Relaxed structures: LiFePb2O6

One point defect at a time was put into LiFePb2O6: Li vacancy; O vacancy (next to 1 Fe and 1 Li); Pb vacancy (site 2 of 2). The perfect cell has 40 atoms. Its lattice was held, and the atoms relaxed.

LiFePb2O6 (R3), spin-polarized, relaxed in r2SCAN:
{"group": "R3", "cell": {"a": 5.358, "c": 13.805}, "sites": [["Fe", "3a", 0, 0, 0.5218], ["Li", "3a", 0, 0, 0.9999], ["O", "9b", 0.0356, 0.7403, 0.6071], ["O", "9b", 0.0729, 0.3489, 0.1169], ["Pb", "3a", 0, 0, 0.2292], ["Pb", "3a", 0, 0, 0.7398]]}

A neutral Li vacancy in LiFePb2O6 (R3), 40-atom cell, spin-polarized, relaxed in r2SCAN:
{"group": "R3", "cell": {"a": 10.715, "c": 13.805}, "sites": [["Fe", "3a", 0, 0, 0.5234], ["Fe", "9b", 0.001, 0.4991, 0.522], ["Li", "9b", 0.0041, 0.5003, 0.9991], ["O", "9b", 0.0063, 0.3056, 0.7834], ["O", "9b", 0.0116, 0.8034, 0.7852], ["O", "9b", 0.0256, 0.8663, 0.4525], ["O", "9b", 0.0378, 0.6859, 0.9424], ["O", "9b", 0.0383, 0.1959, 0.9398], ["O", "9b", 0.1477, 0.0169, 0.6084], ["O", "9b", 0.1549, 0.4697, 0.9386], ["O", "9b", 0.1776, 0.1411, 0.1148], ["Pb", "3a", 0, 0, 0.2156], ["Pb", "3a", 0, 0, 0.7422], ["Pb", "9b", 0.0006, 0.5021, 0.2314], ["Pb", "9b", 0.002, 0.5016, 0.7386]]}

A neutral Li vacancy in LiFePb2O6 (R3), 40-atom cell, spin-polarized, relaxed in PBEsol:
{"group": "R3", "cell": {"a": 10.744, "c": 13.682}, "sites": [["Fe", "3a", 0, 0, 0.524], ["Fe", "9b", 0.0006, 0.4994, 0.5218], ["Li", "9b", 0.0024, 0.5002, 0.0001], ["O", "9b", 0.0083, 0.3017, 0.7824], ["O", "9b", 0.0096, 0.803, 0.7841], ["O", "9b", 0.0297, 0.8725, 0.4527], ["O", "9b", 0.0409, 0.6863, 0.9404], ["O", "9b", 0.0423, 0.1948, 0.9396], ["O", "9b", 0.1463, 0.0191, 0.609], ["O", "9b", 0.1512, 0.4671, 0.9372], ["O", "9b", 0.1815, 0.1405, 0.1139], ["Pb", "3a", 0, 0, 0.2159], ["Pb", "3a", 0, 0, 0.7446], ["Pb", "9b", 0.0004, 0.4997, 0.7404], ["Pb", "9b", 0.1663, 0.8318, 0.5669]]}

A neutral O vacancy (next to 1 Fe and 1 Li) in LiFePb2O6 (R3), 40-atom cell, spin-polarized, relaxed in r2SCAN:
39
Lattice="-5.3575 3.0932 -4.6015 5.3575 3.0932 -4.6015 0 -6.1863 -4.6015" pbc="T T T"
O -1.225 -1.938 -10.78
O -1.043 2.009 -10.737
Pb 0.199 0.018 -10.446
Li 0.027 -3.079 -9.174
O 0.762 1.198 -8.377
O -2.072 3.244 -8.37
O 1.154 4.802 -8.353
O 3.571 -3.475 -8.298
O -4.881 -1.385 -8.296
O 0.583 -1.362 -8.301
O 3.85 0.211 -8.317
Pb -2.574 -1.448 -8.088
Pb 2.712 -1.555 -7.679
Pb -0.033 3.094 -7.74
Fe 0.077 -0.038 -7.104
O -0.736 1.44 -6.362
O -2.92 -3.09 -6.339
O -1.15 -5.051 -6.228
O -3.801 -0.267 -6.175
O 4.906 1.498 -6.199
O -3.729 3.375 -6.183
O 1.605 3.497 -6.182
O 2.146 -3.204 -6.149
O -0.927 -1.1 -6.118
O 1.668 -0.221 -6.12
Pb -0.084 -3.133 -5.592
Pb -2.777 1.515 -5.559
Pb 2.757 1.627 -5.603
Li 2.522 -1.324 -4.751
Li -2.703 -1.542 -4.721
O -1.755 2.57 -3.887
O 0.921 -1.882 -3.783
O -2.127 0.091 -3.749
O 1.193 1.678 -3.749
Pb -0.012 -0.029 -3.194
Fe -0.029 -3.097 -2.573
Fe -2.649 1.528 -2.615
Fe 2.683 1.52 -2.56
Li -0.004 0.015 -0.035

A neutral Pb vacancy (site 2 of 2) in LiFePb2O6 (R3), 40-atom cell, spin-polarized, relaxed in r2SCAN:
{"group": "R3", "cell": {"a": 10.715, "c": 13.805}, "sites": [["Fe", "3a", 0, 0, 0.5276], ["Fe", "9b", 0.0031, 0.5064, 0.5202], ["Li", "3a", 0, 0, 0.992], ["Li", "9b", 0.1768, 0.8207, 0.3382], ["O", "9b", 0.0114, 0.3101, 0.7822], ["O", "9b", 0.0116, 0.7954, 0.7863], ["O", "9b", 0.0233, 0.8665, 0.4488], ["O", "9b", 0.034, 0.6851, 0.9451], ["O", "9b", 0.0381, 0.1906, 0.9411], ["O", "9b", 0.1497, 0.0154, 0.5982], ["O", "9b", 0.1531, 0.4652, 0.9424], ["O", "9b", 0.1681, 0.1417, 0.1192], ["Pb", "3a", 0, 0, 0.2311], ["Pb", "9b", 0.1666, 0.3342, 0.5593], ["Pb", "9b", 0.1679, 0.336, 0.0712]]}

A neutral Pb vacancy (site 2 of 2) in LiFePb2O6 (R3), 40-atom cell, spin-polarized, relaxed in PBEsol:
{"group": "R3", "cell": {"a": 10.744, "c": 13.682}, "sites": [["Fe", "3a", 0, 0, 0.5235], ["Fe", "9b", 0.0017, 0.5069, 0.5214], ["Li", "3a", 0, 0, 0.9919], ["Li", "9b", 0.1748, 0.8219, 0.3374], ["O", "9b", 0.0111, 0.7926, 0.7858], ["O", "9b", 0.0161, 0.3081, 0.7812], ["O", "9b", 0.0278, 0.8718, 0.4449], ["O", "9b", 0.0364, 0.6867, 0.9449], ["O", "9b", 0.0416, 0.192, 0.9419], ["O", "9b", 0.1499, 0.4641, 0.9428], ["O", "9b", 0.1524, 0.0216, 0.5942], ["O", "9b", 0.1695, 0.1403, 0.1216], ["Pb", "3a", 0, 0, 0.2363], ["Pb", "9b", 0.1648, 0.3334, 0.5605], ["Pb", "9b", 0.1675, 0.3373, 0.0752]]}
